Relaxed structures from a DFT study of Gd on Ti's site in TiO2 (P42/mnm)

They can include metastable forms and reference structures, such as a clean host or a free molecule. Learned potentials proposed many of the starting structures, and made any amorphous part.

A periodic cell (GdO52Ti25, charge -1), relaxed in DD-RSH-CAM:
78
Lattice="9.1927 0 -2.9531 0 4.5963 -8.8593 4.5963 9.1927 0" pbc="T T T"
Ti 6.95 6.826 -10.331
O 10.08 8.301 -10.313
O 8.277 10.064 -10.33
Ti 11.409 11.46 -10.337
O 10.043 12.883 -10.307
O 8.256 5.533 -10.123
Ti 4.587 4.664 -8.864
O 10.614 6.037 -8.852
O 1.551 6.15 -8.858
O 3.25 7.869 -8.858
Ti 4.616 9.22 -8.893
O 5.948 10.721 -8.864
O 12.327 12.378 -8.86
O 7.695 12.46 -8.859
Gd 4.748 13.631 -8.87
Ti 9.219 4.618 -8.765
O 5.959 6.031 -8.84
O 7.772 7.8 -8.838
Ti 9.205 9.155 -8.837
O 10.557 10.58 -8.843
O 12.902 10.108 -7.454
O 5.463 3.712 -7.404
O 3.706 5.508 -7.365
Ti 6.889 6.933 -7.376
Ti 2.351 6.967 -7.372
O 5.508 8.346 -7.413
O 10.071 8.304 -7.378
O 3.702 10.112 -7.388
O 8.287 10.085 -7.386
Ti 11.476 11.538 -7.415
O 8.285 5.501 -7.317
Ti 6.963 11.487 -7.345
O 0.985 3.619 -7.025
Ti 4.605 9.256 -5.952
O 3.26 3.164 -5.878
O 7.745 3.208 -5.932
Ti 4.601 4.575 -5.9
Ti 9.145 4.594 -5.879
O 6.002 6.01 -5.915
O 10.577 5.988 -5.927
O 3.208 7.815 -5.892
O 7.779 7.79 -5.912
Ti 9.22 9.204 -5.888
O 6.057 10.563 -5.869
O 10.555 10.609 -5.924
O 12.851 10.132 -4.649
Ti 6.921 2.222 -4.454
Ti 6.851 6.922 -4.459
O 5.491 8.29 -4.508
O 10.073 8.296 -4.454
Ti 2.285 2.294 -4.396
O 5.496 3.716 -4.435
O 10.082 3.702 -4.422
O 3.713 5.499 -4.44
O 8.286 5.457 -4.415
Ti 11.449 6.82 -4.441
Ti 2.33 6.867 -4.43
O 8.315 10.076 -4.407
O 0.894 3.695 -4.35
O 6.044 1.366 -2.95
O 7.805 3.13 -2.953
O 3.232 3.213 -2.964
Ti 4.655 4.572 -2.966
Ti 9.15 4.581 -2.951
O 10.529 5.937 -2.954
O 6.045 5.962 -2.993
O 7.849 7.748 -2.993
O 12.205 7.673 -2.954
O 3.159 7.778 -2.964
Ti 4.563 9.176 -3.041
Ti 9.169 9.163 -2.96
O 1.44 1.44 -2.949
O 5.587 8.212 -1.837
O 3.72 0.908 -1.497
Ti 2.322 2.373 -1.48
O 5.505 3.749 -1.476
O 3.703 5.511 -1.502
Ti 6.923 6.868 -1.514
